Relaxed structures from a DFT study of interstitial N in ZrO2 (P21/c)

They can include metastable forms and reference structures, such as a clean host or a free molecule. Learned potentials proposed many of the starting structures, and made any amorphous part.

A periodic cell (NO48Zr24, charge -3), relaxed in r2SCAN:
73
Lattice="6.0144 -5.2253 -5.2696 6.0144 5.2253 -5.2696 3.4302 0 10.5104" pbc="T T T"
O 8.493 0.892 -7.074
Zr 10.192 -0.206 -6.636
Zr 7.364 -2.889 -6.421
O 9.206 -2.02 -6.353
Zr 7.334 2.442 -6.363
O 11.067 1.39 -5.459
O 6.322 -1.333 -5.183
O 11.575 -1.312 -5.212
O 6.234 3.983 -5.171
O 8.095 -3.558 -4.565
N 9.234 -0.288 -4.57
O 7.993 2.001 -4.415
Zr 9.721 -2.293 -4.228
Zr 9.843 2.849 -4.207
Zr 4.715 2.831 -4.102
Zr 7.368 0.047 -3.879
Zr 11.997 0.231 -3.829
O 5.39 -3.847 -2.782
O 8.291 -1.671 -2.788
O 10.546 1.422 -2.755
O 5.281 1.396 -2.697
O 5.762 -1.303 -2.528
O 11.004 -1.296 -2.527
O 5.866 3.909 -2.534
O 7.774 0.882 -1.963
O 12.84 0.905 -1.872
O 7.716 -4.326 -1.841
O 2.457 0.748 -1.834
Zr 9.415 -0.275 -1.56
Zr 14.523 -0.222 -1.571
Zr 4.287 -0.177 -1.548
Zr 6.66 -2.703 -1.189
Zr 6.48 2.375 -1.176
O 3.099 -1.753 -0.871
O 8.265 3.462 -0.88
O 8.11 -1.431 -0.457
O 4.947 1.273 -0.107
O 10.111 1.257 -0.142
O 10.568 -1.286 0.106
O 5.395 -1.222 0.114
O 7.312 1.659 0.729
O 7.313 -3.515 0.777
O 12.414 1.755 0.8
Zr 8.963 2.832 1.056
Zr 8.959 -2.347 1.161
Zr 0.877 0.224 1.522
Zr 6.054 0.249 1.527
Zr 11.246 0.231 1.504
O 2.692 -0.801 1.782
O 12.969 -0.83 1.795
O 7.758 4.325 1.782
O 7.731 -0.919 1.971
O 9.635 -3.888 2.502
O 9.629 1.349 2.471
O 4.53 1.374 2.529
O 4.986 -1.311 2.747
O 10.136 -1.327 2.731
O 10.088 3.886 2.707
O 6.857 0.935 3.449
Zr 3.407 -0.2 3.705
Zr 8.575 -0.203 3.762
Zr 5.645 -2.822 4.141
Zr 5.63 2.406 4.151
O 7.367 -1.707 4.475
O 7.35 3.504 4.451
O 9.163 -3.968 5.107
O 4.054 1.285 5.134
O 9.238 1.259 5.122
O 4.541 -1.267 5.361
O 6.377 1.76 6.091
Zr 8.15 -2.37 6.368
Zr 5.204 0.21 6.76
O 6.915 -0.869 7.022

A periodic cell (NO48Zr24, charge -1), relaxed in r2SCAN:
73
Lattice="6.0144 -5.2253 -5.2696 6.0144 5.2253 -5.2696 3.4302 0 10.5104" pbc="T T T"
O 8.57 1.033 -7.193
Zr 10.259 -0.191 -6.831
O 9.531 -2.292 -6.488
Zr 7.323 2.387 -6.362
Zr 7.384 -2.809 -6.345
N 8.755 -1.24 -5.783
O 10.925 1.27 -5.379
O 11.434 -1.259 -5.153
O 6.175 -1.271 -5.102
O 6.235 3.961 -5.142
O 8.14 -3.526 -4.486
O 8.102 1.683 -4.463
Zr 9.804 -2.334 -4.234
Zr 9.812 2.82 -4.15
Zr 6.897 0.208 -3.7
Zr 12.056 0.222 -3.736
O 8.551 -0.952 -3.282
O 5.344 -3.869 -2.751
O 5.317 1.338 -2.732
O 10.475 1.336 -2.746
O 5.784 -1.341 -2.472
O 10.957 -1.334 -2.524
O 5.848 3.895 -2.542
O 7.668 -4.323 -1.83
O 2.41 0.726 -1.781
O 7.663 0.917 -1.809
O 12.814 0.882 -1.827
Zr 4.209 -0.234 -1.493
Zr 9.373 -0.234 -1.507
Zr 14.549 -0.211 -1.532
Zr 6.471 -2.826 -1.083
Zr 6.443 2.399 -1.093
O 3.043 -1.744 -0.771
O 8.186 3.503 -0.806
O 8.17 -1.707 -0.744
O 4.962 1.186 -0.072
O 10.039 1.281 -0.107
O 10.529 -1.265 0.112
O 5.373 -1.307 0.153
O 7.238 -3.501 0.823
O 7.232 1.734 0.83
O 12.382 1.731 0.754
Zr 8.959 -2.385 1.126
Zr 8.939 2.837 1.101
Zr 0.896 0.221 1.526
Zr 11.179 0.253 1.517
Zr 6.028 0.218 1.552
O 2.612 -0.89 1.833
O 7.758 -0.887 1.847
O 12.924 -0.827 1.771
O 7.764 4.352 1.826
O 9.605 -3.876 2.507
O 4.465 1.345 2.542
O 9.593 1.338 2.519
O 10.103 -1.33 2.742
O 10.078 3.865 2.738
O 4.936 -1.344 2.762
O 6.797 0.886 3.468
Zr 3.37 -0.206 3.744
Zr 8.519 -0.223 3.749
Zr 5.6 -2.836 4.154
Zr 5.595 2.398 4.157
O 7.316 -1.729 4.441
O 7.339 3.488 4.449
O 9.207 -3.946 5.135
O 4.025 1.278 5.156
O 9.186 1.272 5.152
O 4.507 -1.266 5.382
O 6.348 1.751 6.105
Zr 8.079 -2.393 6.365
Zr 8.082 2.845 6.377
Zr 5.167 0.211 6.799
O 6.9 -0.888 7.076

A periodic cell (NO48Zr24, charge +1), relaxed in r2SCAN:
73
Lattice="6.0144 -5.2253 -5.2696 6.0144 5.2253 -5.2696 3.4302 0 10.5104" pbc="T T T"
O 8.55 0.948 -7.094
Zr 10.285 -0.19 -6.825
Zr 7.301 -2.729 -6.329
O 9.112 -1.782 -6.149
O 10.92 1.31 -5.411
O 6.266 -1.264 -5.16
O 11.419 -1.225 -5.177
O 6.207 3.911 -5.16
O 8.132 1.739 -4.523
O 8.049 -3.322 -4.385
Zr 9.853 -2.382 -4.176
Zr 9.886 2.784 -4.122
Zr 6.973 0.234 -3.751
Zr 12.093 0.214 -3.756
O 8.709 -0.81 -3.485
O 5.372 -3.896 -2.771
O 10.518 1.343 -2.755
O 5.371 1.358 -2.747
O 5.903 -1.359 -2.528
O 10.989 -1.354 -2.522
O 5.827 3.893 -2.535
O 7.712 -4.369 -1.864
O 7.693 0.9 -1.839
O 12.842 0.879 -1.835
O 2.419 0.657 -1.61
Zr 9.411 -0.222 -1.533
Zr 14.554 -0.221 -1.539
Zr 4.439 -0.139 -1.548
Zr 6.533 -2.872 -1.148
Zr 6.53 2.452 -1.117
O 8.234 -1.74 -0.835
O 2.848 -1.534 -0.831
O 8.239 3.518 -0.777
N 2.622 -0.184 -0.376
O 4.993 1.341 -0.131
O 10.079 1.269 -0.126
O 5.348 -1.265 0.093
O 10.548 -1.271 0.113
O 7.26 -3.506 0.782
O 7.267 1.735 0.815
O 12.399 1.749 0.809
Zr 8.986 -2.401 1.093
Zr 8.967 2.828 1.097
Zr 1.013 0.188 1.447
Zr 6.058 0.227 1.511
Zr 11.205 0.232 1.511
O 7.766 -0.9 1.806
O 12.927 -0.85 1.797
O 7.79 4.353 1.819
O 2.625 -1.013 1.904
O 9.712 -3.872 2.504
O 4.473 1.335 2.484
O 9.597 1.321 2.506
O 4.994 -1.355 2.743
O 10.103 -1.317 2.736
O 10.097 3.856 2.72
O 6.783 0.867 3.45
Zr 3.42 -0.225 3.73
Zr 8.495 -0.233 3.717
Zr 10.64 2.327 4.123
Zr 5.648 -2.842 4.161
Zr 5.613 2.399 4.164
O 7.371 -1.757 4.455
O 7.335 3.479 4.45
O 9.221 -3.961 5.111
O 9.166 1.242 5.146
O 4.056 1.256 5.14
O 4.562 -1.273 5.372
O 6.352 1.733 6.157
Zr 8.128 -2.408 6.376
Zr 8.084 2.854 6.374
Zr 5.187 0.153 6.755
O 6.969 -0.857 7.108

A periodic cell (NO48Zr24, charge +3), relaxed in r2SCAN:
73
Lattice="6.0144 -5.2253 -5.2696 6.0144 5.2253 -5.2696 3.4302 0 10.5104" pbc="T T T"
O 8.542 0.928 -7.095
Zr 10.261 -0.206 -6.776
Zr 7.357 -2.825 -6.368
O 9.17 -1.886 -6.185
O 11.015 1.315 -5.368
O 11.435 -1.28 -5.157
O 6.291 3.939 -5.164
O 6.254 -1.26 -5.108
N 8.97 0.178 -4.751
O 8.305 1.26 -4.524
O 8.11 -3.419 -4.383
Zr 9.957 -2.594 -4.254
O 8.689 -0.706 -3.878
Zr 12.108 0.218 -3.751
Zr 6.534 0.183 -3.59
O 10.475 1.344 -2.755
O 5.385 -3.898 -2.733
O 5.204 1.379 -2.685
O 10.801 -1.343 -2.567
O 5.795 -1.359 -2.477
O 5.85 3.885 -2.531
O 7.669 0.867 -1.961
O 7.725 -4.375 -1.832
O 12.818 0.87 -1.839
O 2.451 0.789 -1.749
Zr 4.144 -0.269 -1.466
Zr 14.563 -0.191 -1.546
Zr 9.458 -0.143 -1.43
Zr 6.566 -2.867 -1.112
Zr 6.518 2.428 -1.118
O 8.248 -1.691 -0.897
O 8.247 3.476 -0.834
O 3.04 -1.811 -0.707
O 4.955 1.233 -0.108
O 10.078 1.278 -0.099
O 5.437 -1.252 0.127
O 10.575 -1.252 0.11
O 7.299 -3.489 0.797
O 7.283 1.723 0.757
O 12.39 1.745 0.801
Zr 9.021 -2.408 1.093
Zr 4.012 -2.314 1.143
Zr 8.978 2.854 1.084
Zr 0.924 0.195 1.541
Zr 6.165 0.213 1.542
Zr 11.21 0.222 1.54
O 2.651 -0.968 1.822
O 7.852 -0.884 1.826
O 12.958 -0.815 1.81
O 7.776 4.333 1.82
O 9.65 -3.873 2.496
O 4.55 1.295 2.51
O 9.626 1.361 2.517
O 5.04 -1.338 2.745
O 10.119 3.89 2.708
O 10.155 -1.334 2.763
O 6.875 0.909 3.445
Zr 3.43 -0.227 3.736
Zr 8.569 -0.223 3.742
Zr 10.72 2.458 4.047
Zr 5.632 2.404 4.145
Zr 5.668 -2.818 4.166
O 7.386 -1.746 4.444
O 7.348 3.526 4.447
O 4.075 1.283 5.126
O 9.222 -3.966 5.153
O 9.293 1.313 5.207
O 4.55 -1.26 5.368
O 6.385 1.755 6.071
Zr 8.101 -2.462 6.358
Zr 8.07 2.903 6.351
Zr 5.217 0.226 6.765
O 6.957 -0.872 7.093

A periodic cell (NO48Zr24, charge -2, atomic moments summing to 0.7 μB), relaxed in r2SCAN:
73
Lattice="6.0144 -5.2253 -5.2696 6.0144 5.2253 -5.2696 3.4302 0 10.5104" pbc="T T T"
O 8.574 1.012 -7.189
Zr 10.215 -0.182 -6.72
Zr 7.351 -2.885 -6.405
Zr 7.356 2.428 -6.362
O 9.209 -2.002 -6.321
O 11.041 1.369 -5.428
O 11.551 -1.293 -5.189
O 6.248 3.974 -5.156
O 6.277 -1.326 -5.149
N 9.057 -0.316 -4.898
O 8.115 -3.544 -4.547
O 8.04 1.922 -4.393
Zr 9.753 -2.283 -4.236
Zr 9.847 2.867 -4.18
Zr 4.721 2.823 -4.116
Zr 7.216 0.081 -3.802
Zr 12.06 0.231 -3.805
O 8.337 -1.497 -2.889
O 5.388 -3.863 -2.767
O 10.5 1.356 -2.791
O 5.353 1.352 -2.739
O 5.767 -1.321 -2.508
O 10.958 -1.278 -2.538
O 5.869 3.892 -2.534
O 7.776 0.889 -1.916
O 12.845 0.906 -1.877
O 7.722 -4.298 -1.836
O 2.487 0.796 -1.843
Zr 14.539 -0.23 -1.551
Zr 9.414 -0.276 -1.474
Zr 4.281 -0.185 -1.535
Zr 6.492 2.383 -1.162
Zr 6.59 -2.748 -1.145
O 8.256 3.484 -0.854
O 3.082 -1.71 -0.812
O 8.125 -1.523 -0.499
O 4.948 1.279 -0.117
O 10.108 1.269 -0.137
O 10.567 -1.286 0.123
O 5.406 -1.226 0.126
O 7.315 1.666 0.738
O 12.434 1.721 0.739
O 7.317 -3.529 0.794
Zr 8.975 2.83 1.071
Zr 8.968 -2.36 1.173
Zr 0.898 0.227 1.527
Zr 11.252 0.246 1.502
Zr 6.06 0.256 1.527
O 12.961 -0.859 1.792
O 2.679 -0.809 1.811
O 7.77 4.312 1.81
O 7.745 -0.915 1.947
O 9.639 -3.895 2.512
O 9.637 1.338 2.475
O 4.529 1.38 2.525
O 10.1 3.88 2.729
O 4.979 -1.325 2.75
O 10.142 -1.327 2.757
O 6.857 0.939 3.435
Zr 3.407 -0.195 3.721
Zr 8.561 -0.204 3.76
Zr 5.644 -2.829 4.127
Zr 5.632 2.404 4.148
O 7.346 -1.698 4.473
O 7.346 3.511 4.456
O 9.181 -3.97 5.116
O 4.062 1.289 5.141
O 9.246 1.266 5.109
O 4.543 -1.268 5.371
O 6.4 1.729 6.065
Zr 8.128 -2.381 6.371
Zr 5.209 0.213 6.768
O 6.9 -0.902 7.058

A periodic cell (NO48Zr24, atomic moments summing to 0.8 μB), relaxed in r2SCAN:
73
Lattice="6.0144 -5.2253 -5.2696 6.0144 5.2253 -5.2696 3.4302 0 10.5104" pbc="T T T"
O 8.548 0.926 -7.129
Zr 10.326 -0.145 -6.853
O 9.411 -2.194 -6.79
Zr 7.326 2.381 -6.354
Zr 7.301 -2.867 -6.344
N 8.786 -1.35 -5.896
O 10.946 1.274 -5.378
O 6.184 -1.267 -5.107
O 11.348 -1.281 -5.147
O 6.255 3.955 -5.146
O 8.14 -3.484 -4.475
O 8.092 1.708 -4.44
Zr 9.815 2.818 -4.153
Zr 9.851 -2.385 -4.066
Zr 6.884 0.216 -3.703
Zr 12.062 0.224 -3.733
O 8.6 -0.921 -3.365
O 5.356 -3.849 -2.739
O 10.476 1.335 -2.749
O 5.319 1.352 -2.72
O 5.791 -1.328 -2.477
O 10.965 -1.347 -2.491
O 5.881 3.908 -2.533
O 7.672 -4.324 -1.824
O 7.65 0.89 -1.794
O 12.793 0.852 -1.802
O 2.371 0.688 -1.735
Zr 4.199 -0.22 -1.49
Zr 9.381 -0.211 -1.503
Zr 14.537 -0.233 -1.529
Zr 6.486 -2.805 -1.084
Zr 6.441 2.397 -1.088
O 3.073 -1.792 -0.804
O 8.204 -1.722 -0.776
O 8.177 3.497 -0.801
O 4.879 1.257 -0.075
O 10.033 1.276 -0.108
O 5.376 -1.27 0.144
O 10.537 -1.262 0.122
O 7.229 -3.48 0.84
O 7.202 1.744 0.837
O 12.342 1.794 0.806
Zr 8.965 -2.389 1.126
Zr 8.943 2.824 1.11
Zr 0.914 0.222 1.524
Zr 6.038 0.207 1.55
Zr 11.194 0.239 1.51
O 13.006 -0.729 1.687
O 2.635 -0.868 1.818
O 7.773 -0.866 1.828
O 7.757 4.347 1.822
O 9.582 -3.889 2.515
O 9.605 1.329 2.526
O 4.466 1.354 2.556
O 10.109 -1.35 2.75
O 10.074 3.85 2.733
O 4.938 -1.342 2.765
O 6.777 0.851 3.487
Zr 8.526 -0.219 3.749
Zr 3.362 -0.224 3.761
Zr 5.606 -2.827 4.16
Zr 5.615 2.388 4.201
O 7.34 -1.757 4.427
O 7.362 3.447 4.441
O 9.183 -3.961 5.156
O 4.028 1.267 5.169
O 9.183 1.27 5.163
O 4.501 -1.271 5.387
O 6.336 1.779 6.148
Zr 8.074 -2.377 6.372
Zr 8.092 2.852 6.384
Zr 5.161 0.202 6.81
O 6.919 -0.842 7.064

A periodic cell (NO48Zr24, charge +2, atomic moments summing to 0.8 μB), relaxed in r2SCAN:
73
Lattice="6.0144 -5.2253 -5.2696 6.0144 5.2253 -5.2696 3.4302 0 10.5104" pbc="T T T"
O 8.553 0.965 -7.089
Zr 10.281 -0.193 -6.813
Zr 7.284 -2.681 -6.306
O 9.11 -1.793 -6.15
O 10.924 1.298 -5.393
O 6.259 -1.252 -5.162
O 11.419 -1.249 -5.173
O 6.177 3.893 -5.144
O 8.15 1.778 -4.54
O 8.036 -3.317 -4.36
Zr 9.848 -2.395 -4.169
Zr 9.903 2.788 -4.101
Zr 12.09 0.201 -3.75
Zr 7.02 0.252 -3.781
O 8.734 -0.792 -3.503
O 5.362 -3.892 -2.754
O 5.385 1.344 -2.761
O 10.519 1.343 -2.744
O 5.954 -1.369 -2.558
O 10.989 -1.354 -2.519
O 5.821 3.89 -2.526
O 7.699 -4.397 -1.847
O 7.679 0.883 -1.841
O 12.851 0.879 -1.838
Zr 4.579 -0.187 -1.619
Zr 9.413 -0.223 -1.525
Zr 14.549 -0.226 -1.534
O 2.509 0.683 -1.519
Zr 6.557 -2.897 -1.127
Zr 6.524 2.453 -1.107
O 8.246 -1.755 -0.835
O 2.866 -1.378 -0.777
O 8.247 3.49 -0.806
N 2.248 -0.181 -0.496
O 4.952 1.274 -0.14
O 10.077 1.264 -0.122
O 5.353 -1.293 0.054
O 10.552 -1.278 0.12
O 7.271 -3.516 0.793
O 7.247 1.746 0.812
O 12.399 1.748 0.806
Zr 8.994 -2.406 1.101
Zr 8.965 2.824 1.091
Zr 0.971 0.197 1.474
Zr 6.064 0.224 1.514
Zr 11.203 0.231 1.511
O 7.767 -0.9 1.799
O 12.923 -0.848 1.806
O 7.809 4.355 1.817
O 2.649 -0.959 1.857
O 9.774 -3.875 2.526
O 4.474 1.333 2.488
O 9.596 1.335 2.508
O 5.002 -1.357 2.733
O 10.097 -1.303 2.739
O 10.134 3.871 2.731
O 6.78 0.872 3.439
Zr 3.421 -0.226 3.719
Zr 8.484 -0.221 3.713
Zr 10.641 2.33 4.116
Zr 5.649 -2.85 4.161
Zr 5.606 2.402 4.161
O 7.364 -1.747 4.462
O 7.325 3.479 4.451
O 9.212 -3.957 5.121
O 4.054 1.249 5.143
O 9.187 1.245 5.133
O 4.558 -1.276 5.363
O 6.363 1.705 6.157
Zr 8.123 -2.425 6.361
Zr 8.068 2.854 6.374
Zr 5.181 0.147 6.729
O 6.976 -0.872 7.154

A periodic cell (NO48Zr24, charge +1), relaxed in r2SCAN:
73
Lattice="6.0144 -5.2253 -5.2696 6.0144 5.2253 -5.2696 3.4302 0 10.5104" pbc="T T T"
O 8.5 0.899 -7.09
Zr 10.202 -0.167 -6.814
Zr 7.34 -2.811 -6.401
Zr 7.312 2.41 -6.37
O 9.071 -1.709 -6.073
O 10.895 1.248 -5.39
O 6.249 -1.256 -5.171
O 11.41 -1.281 -5.169
O 6.231 3.968 -5.175
O 8.077 -3.45 -4.462
O 8.032 1.742 -4.402
Zr 9.784 2.803 -4.175
Zr 9.786 -2.37 -4.145
Zr 6.847 0.176 -3.791
Zr 12.057 0.224 -3.757
O 8.62 -0.811 -3.425
O 5.323 -3.852 -2.766
O 10.479 1.33 -2.761
O 5.373 1.397 -2.769
O 5.776 3.947 -2.558
O 10.972 -1.351 -2.539
O 5.835 -1.307 -2.52
O 7.627 -4.393 -1.858
O 12.853 0.908 -1.889
O 2.54 0.924 -1.838
Zr 14.552 -0.216 -1.577
O 7.586 0.864 -1.621
Zr 4.233 -0.217 -1.524
Zr 9.427 -0.227 -1.482
Zr 6.358 2.582 -1.165
Zr 6.484 -2.845 -1.135
O 8.289 -1.898 -0.933
O 3.015 -1.73 -0.824
O 8.185 3.497 -0.84
N 7.615 0.378 -0.192
O 10.131 1.322 -0.153
O 4.95 1.303 -0.135
O 5.31 -1.335 0.079
O 10.539 -1.256 0.099
O 7.465 1.558 0.627
O 7.238 -3.531 0.762
O 12.415 1.741 0.774
Zr 8.965 -2.419 1.051
Zr 9.095 2.906 1.068
Zr 6.018 0.114 1.447
Zr 0.889 0.244 1.491
Zr 11.196 0.233 1.485
O 7.718 -0.998 1.847
O 2.608 -0.868 1.78
O 12.902 -0.873 1.789
O 7.753 4.264 1.792
O 9.644 -3.879 2.461
O 4.452 1.331 2.462
O 9.63 1.379 2.464
O 4.941 -1.345 2.704
O 10.098 -1.322 2.713
O 10.138 3.913 2.711
O 6.837 0.943 3.291
Zr 3.365 -0.2 3.686
Zr 8.517 -0.209 3.674
Zr 5.653 -2.821 4.112
Zr 5.623 2.376 4.09
O 7.33 3.523 4.419
O 7.331 -1.677 4.458
O 9.199 -3.938 5.093
O 4.068 1.261 5.102
O 9.168 1.268 5.099
O 4.555 -1.24 5.338
O 6.399 1.726 6
Zr 8.095 -2.382 6.34
Zr 8.082 2.857 6.309
Zr 5.221 0.253 6.757
O 6.935 -0.858 7.078

A periodic cell (NO48Zr24, atomic moments summing to 0.8 μB), relaxed in r2SCAN:
73
Lattice="6.0144 -5.2253 -5.2696 6.0144 5.2253 -5.2696 3.4302 0 10.5104" pbc="T T T"
O 8.541 0.851 -7.056
Zr 10.298 -0.192 -6.806
Zr 7.37 -2.848 -6.39
Zr 7.38 2.384 -6.361
O 9.126 -1.774 -6.146
O 10.964 1.274 -5.383
O 6.279 -1.269 -5.166
O 11.434 -1.265 -5.168
O 6.274 3.974 -5.152
O 8.103 -3.45 -4.447
O 8.121 1.754 -4.425
Zr 9.848 -2.391 -4.2
Zr 9.856 2.826 -4.157
Zr 4.718 2.857 -4.13
Zr 6.937 0.217 -3.751
Zr 12.101 0.224 -3.757
O 8.685 -0.856 -3.486
O 10.524 1.341 -2.763
O 5.392 -3.85 -2.729
O 5.346 1.342 -2.75
O 10.996 -1.358 -2.55
O 5.864 -1.332 -2.526
O 5.871 3.879 -2.522
O 7.707 -4.349 -1.825
O 7.689 0.868 -1.83
O 12.821 0.861 -1.808
O 2.475 0.745 -1.695
Zr 4.278 -0.25 -1.508
Zr 9.423 -0.207 -1.549
Zr 14.542 -0.227 -1.511
Zr 6.528 -2.827 -1.105
Zr 6.499 2.386 -1.122
O 3.112 -1.784 -0.795
O 8.267 -1.747 -0.833
O 8.227 3.487 -0.833
O 4.93 1.259 -0.123
O 10.085 1.27 -0.139
O 5.432 -1.281 0.108
O 10.585 -1.249 0.076
O 7.296 -3.507 0.804
O 7.266 1.717 0.771
O 12.389 1.795 0.806
Zr 9.041 -2.405 1.091
Zr 8.976 2.808 1.088
Zr 0.926 0.234 1.526
Zr 6.088 0.209 1.503
Zr 11.266 0.226 1.497
O 13.099 -0.667 1.739
O 2.666 -0.855 1.804
O 7.82 -0.899 1.795
O 7.783 4.314 1.838
O 9.573 -3.915 2.543
O 4.499 1.345 2.487
O 9.672 1.337 2.485
O 4.987 -1.338 2.748
O 10.15 -1.348 2.72
O 10.106 3.864 2.746
O 6.861 0.924 3.355
Zr 3.404 -0.224 3.733
Zr 8.575 -0.214 3.7
Zr 5.611 2.399 4.073
Zr 5.645 -2.818 4.158
O 7.366 -1.702 4.444
O 7.333 3.454 4.488
O 9.207 -3.947 5.146
O 4.122 1.272 5.132
O 9.269 1.27 5.117
O 4.516 -1.277 5.38
O 6.686 1.269 5.831
Zr 8.138 -2.383 6.356
N 6.083 2.156 6.709
Zr 5.142 0.136 6.871
O 6.91 -0.938 7.143

A periodic cell (NO48Zr24, charge -3), relaxed in r2SCAN:
73
Lattice="6.0144 -5.2253 -5.2696 6.0144 5.2253 -5.2696 3.4302 0 10.5104" pbc="T T T"
O 8.61 0.855 -7.191
Zr 10.326 -0.288 -6.804
Zr 7.386 -2.865 -6.366
Zr 7.398 2.329 -6.448
O 9.077 -1.74 -6.053
O 10.93 1.175 -5.386
O 6.256 -1.313 -5.158
O 11.417 -1.313 -5.161
O 6.29 3.906 -5.152
O 8.214 1.568 -4.746
O 8.104 -3.517 -4.408
Zr 9.829 2.731 -4.166
Zr 9.859 -2.411 -4.112
Zr 6.941 0.254 -3.813
Zr 12.061 0.154 -3.733
O 8.621 -0.873 -3.451
O 5.375 -3.944 -2.771
O 5.371 1.246 -2.751
O 10.58 1.316 -2.761
O 5.857 -1.39 -2.527
O 10.995 -1.366 -2.538
O 5.834 3.789 -2.526
O 7.954 1.396 -2.371
O 7.648 -4.534 -1.787
O 12.845 0.811 -1.776
O 2.58 0.861 -1.815
Zr 4.317 -0.268 -1.502
Zr 9.088 -0.168 -1.462
Zr 14.581 -0.232 -1.544
Zr 6.583 -2.862 -1.093
Zr 11.634 2.334 -1.124
Zr 6.611 2.228 -1.013
N 8.382 -1.998 -0.917
O 3.052 -1.737 -0.844
O 8.265 3.445 -0.737
O 7.243 0.317 -0.431
O 4.84 1.252 -0.091
O 10.053 1.26 -0.099
O 5.335 -1.385 0.13
O 10.647 -1.317 0.135
O 12.422 1.686 0.785
O 7.216 -3.499 0.866
Zr 8.994 -2.459 1.014
O 7.08 2.075 1.177
Zr 8.97 2.838 1.154
Zr 6.186 0.189 1.427
Zr 0.933 0.145 1.55
Zr 11.224 0.161 1.483
O 2.647 -0.968 1.817
O 7.851 -0.947 1.848
O 12.977 -0.935 1.765
O 7.902 4.485 1.791
O 9.703 -3.921 2.516
O 4.483 1.294 2.522
O 9.644 1.296 2.498
O 4.991 -1.388 2.745
O 10.151 3.853 2.717
O 10.183 -1.364 2.766
O 6.809 0.774 3.471
Zr 3.444 -0.281 3.729
Zr 8.545 -0.293 3.726
Zr 5.623 2.375 4.102
O 7.379 -1.814 4.442
O 7.415 3.412 4.384
O 9.236 -3.996 5.13
O 9.225 1.239 5.109
O 4.121 1.179 5.153
O 4.594 -1.31 5.381
O 6.426 1.696 6.056
Zr 8.143 2.785 6.35
Zr 8.139 -2.445 6.363
Zr 5.244 0.19 6.781
O 6.956 -0.93 7.068

A periodic cell (NO48Zr24, charge -1), relaxed in r2SCAN:
73
Lattice="6.0144 -5.2253 -5.2696 6.0144 5.2253 -5.2696 3.4302 0 10.5104" pbc="T T T"
O 8.559 0.866 -7.119
Zr 10.258 -0.275 -6.811
Zr 7.35 -2.851 -6.395
Zr 7.365 2.362 -6.399
O 9.089 -1.776 -6.097
O 10.892 1.21 -5.394
O 6.275 -1.305 -5.152
O 11.424 -1.306 -5.176
O 6.272 3.937 -5.157
O 8.134 -3.535 -4.487
O 8.134 1.699 -4.523
Zr 9.865 -2.428 -4.174
Zr 9.832 2.817 -4.163
Zr 6.954 0.213 -3.765
Zr 12.087 0.189 -3.769
O 8.695 -0.874 -3.527
O 5.343 -3.938 -2.761
O 5.355 1.308 -2.768
O 10.552 1.335 -2.787
O 11.023 -1.373 -2.56
O 5.821 -1.368 -2.517
O 5.837 3.851 -2.528
O 7.759 0.993 -1.967
O 7.706 -4.326 -1.878
O 12.875 0.903 -1.862
O 2.548 0.888 -1.834
Zr 9.453 -0.178 -1.576
Zr 14.574 -0.235 -1.556
Zr 4.259 -0.24 -1.519
Zr 6.417 -2.92 -1.14
Zr 6.511 2.365 -1.129
N 8.236 -1.804 -0.952
O 3.053 -1.731 -0.798
O 8.208 3.518 -0.802
O 10.141 1.31 -0.15
O 4.96 1.233 -0.143
O 8.114 -0.665 -0.036
O 5.385 -1.336 0.119
O 10.659 -1.3 0.077
O 7.254 -3.565 0.741
O 7.282 1.708 0.787
O 12.454 1.671 0.784
Zr 8.939 -2.367 1.027
Zr 8.996 2.823 1.085
Zr 6.172 0.137 1.51
Zr 0.918 0.201 1.506
Zr 11.216 0.19 1.475
O 2.61 -0.926 1.827
O 12.94 -0.937 1.8
O 7.8 4.322 1.816
O 7.587 -1.22 2.176
O 9.664 -3.883 2.484
O 4.534 1.294 2.476
O 9.64 1.313 2.472
O 10.122 -1.324 2.715
O 10.127 3.865 2.73
O 4.926 -1.361 2.761
O 6.887 0.909 3.38
Zr 3.406 -0.231 3.728
Zr 8.55 -0.276 3.75
Zr 5.68 -2.824 4.149
Zr 5.636 2.374 4.122
O 7.377 3.485 4.432
O 7.295 -1.642 4.632
O 9.219 -3.967 5.117
O 4.079 1.252 5.122
O 9.237 1.254 5.127
O 4.538 -1.27 5.381
O 6.436 1.667 6.02
Zr 8.131 2.806 6.336
Zr 8.113 -2.395 6.386
Zr 5.206 0.219 6.773
O 6.893 -0.934 7.141
